Relaxed structures: FeNi2HgN

In FeNi2HgN, a fraction x of the Hg atoms was replaced by Mg. Every composition used one cell of 10 atoms with 2 of these sites, and the atoms and the lattice relaxed.

Fe2Ni4MgHgN2 (I4/mmm), spin-polarized, relaxed in PBEsol:
{"group": "I4/mmm", "cell": {"a": 5.423, "c": 7.487}, "sites": [["Fe", "4c", 0, 0.5, 0], ["Hg", "2b", 0, 0, 0.5], ["Mg", "2a", 0, 0, 0], ["N", "4d", 0, 0.5, 0.25], ["Ni", "8f", 0.25, 0.25, 0.25]]}

FeNi2MgN (P4/mmm), spin-polarized, relaxed in HSE06:
{"group": "P4/mmm", "cell": {"a": 3.856, "c": 3.832}, "sites": [["Fe", "1a", 0, 0, 0], ["Mg", "1c", 0.5, 0.5, 0], ["N", "1b", 0, 0, 0.5], ["Ni", "2e", 0, 0.5, 0.5]]}
